Relaxed structures: RbK2P

The P and Rb atoms of RbK2P were arranged in different patterns on the sites that they share. All patterns used one cell of 16 atoms with 8 of these sites, and the atoms and the lattice relaxed.

RbK2P (Fm-3m), relaxed in PBEsol:
{"group": "Fm-3m", "cell": {"a": 7.933}, "sites": [["K", "8c", 0.25, 0.25, 0.25], ["P", "4b", 0, 0, 0.5], ["Rb", "4a", 0, 0, 0]]}

RbK2P (P4/mmm), P4/mmm order with 67% unlike pairs, unstable to distortion according to a learned potential, relaxed in PBEsol:
{"group": "P4/mmm", "cell": {"a": 8.565, "c": 7.716}, "sites": [["K", "8r", 0.2413, 0.2413, 0.2044], ["P", "1a", 0, 0, 0], ["P", "1d", 0.5, 0.5, 0.5], ["P", "2f", 0, 0.5, 0], ["Rb", "1b", 0, 0, 0.5], ["Rb", "1c", 0.5, 0.5, 0], ["Rb", "2e", 0, 0.5, 0.5]]}

RbK2P (Pm-3m), unstable to distortion according to a learned potential, relaxed in PBEsol:
{"group": "Pm-3m", "cell": {"a": 8.548}, "sites": [["K", "8g", 0.2951, 0.2951, 0.2951], ["P", "1b", 0.5, 0.5, 0.5], ["P", "3c", 0, 0.5, 0.5], ["Rb", "1a", 0, 0, 0], ["Rb", "3d", 0, 0, 0.5]]}

RbK2P (P4/mmm), P4/mmm order with 33% unlike pairs, relaxed in r2SCAN:
{"group": "P4/mmm", "cell": {"a": 4.171, "c": 11.322}, "sites": [["K", "2h", 0.5, 0.5, 0.3566], ["P", "1b", 0, 0, 0.5], ["Rb", "1a", 0, 0, 0]]}

RbK2P (P4/mmm), P4/mmm order with 33% unlike pairs, relaxed in PBEsol:
{"group": "P4/mmm", "cell": {"a": 4.064, "c": 11.338}, "sites": [["K", "2h", 0.5, 0.5, 0.354], ["P", "1b", 0, 0, 0.5], ["Rb", "1a", 0, 0, 0]]}
